Computed properties of Mn3CoPd2 (P4/mmm)

This crystal was derived from Mn3FeNi2 (P4/mmm; itself made from NiMn by substitution) by replacing Ni by Pd, then replacing Fe by Co.

The geometry is from PBEsol (VASP, 500 eV cutoff) under symmetry constraints. Single-point runs followed with LDA (GPAW). Values from the machine-learned potential PET-OMat-S follow a separate relaxation.

Computing times, on virtual CPUs of a shared Intel Xeon server
Method | k-points | One run
PBEsol (VASP) | 13×13×4 | not given
LDA (GPAW) | 13×13×4 | 2.5 min on 8 CPUs
PET-OMat-S | n/a | under 1 s on 1 CPU
PBEsol+DMFT (w2dynamics) | 16×16×6 | not given
One run is the wall time to compute the 6-atom cell from scratch, at fixed geometry with those k-points, plus any analysis of its bands, orbitals and charges, which differs between methods. DMFT's k-points and times are for primitive cells, which can have fewer atoms, and one run covers its bands and all the iterations of its loop.

The formation energy's elemental references include antiferromagnetic fcc Mn. The anisotropy is the energy with the spins across an axis, as a mean over such directions, less that with them along it. Here that axis is the crystal's main axis of symmetry. It is the spin-orbit part alone, with no dipolar or shape energy, for a perfectly ordered crystal at 0 K, from the magnetic force theorem on a finer k-mesh than the one listed (in the first method, 22×22×7). In tests on 17 metals, PBEsol gave the measured sign for 16, but came within a factor of two for only 10. Bulk Mn3CoPd2 was computed with parallel spins. At its relaxed geometry under PBEsol, the lower of two antiparallel starts ends within 15 meV per magnetic atom, so the true order is left open.

The crystal is tetragonal (P4/mmm). Its primitive cell in fractional coordinates:
a, b, c = 2.944, 2.944, 9.27 Å; α, β, γ = 90°, 90°, 90°
Mn 0 0 0
Mn 0 0 0.3528
Mn 0 0 0.6472
Co 0.5 0.5 0.5
Pd 0.5 0.5 0.1758
Pd 0.5 0.5 0.8242

Formation energy (eV/atom): PBEsol gives −0.019, PET-OMat-S gives −0.135
Spin moment per atom (μB): PBEsol gives 2.25, LDA gives 2.19
Volume per atom (Å³): PBEsol gives 13.39, PET-OMat-S gives 14.00
Magnetocrystalline anisotropy (positive for an easy axis), in meV/atom: PBEsol gives 0.046

It has no band gap in PBEsol, and the states at the Fermi level are mainly Mn d and Co d. Dynamical mean-field theory (PBEsol+DMFT in w2dynamics; U = 7.3 eV and J = 0.88 eV on Co d; U = 6 eV and J = 0.76 eV on Mn d; U = 5.1 eV and J = 0.7 eV on Pd d) describes the paramagnet at 600 K. Such results depend on U and J. The paramagnet is a bad metal, in which d electrons of Mn scatter too strongly to form quasiparticles, so it has no mass enhancement. It has unscreened d moments of up to 3.9 μB.

At 0 K, PET-OMat-S finds no imaginary vibration in a supercell of 24 atoms.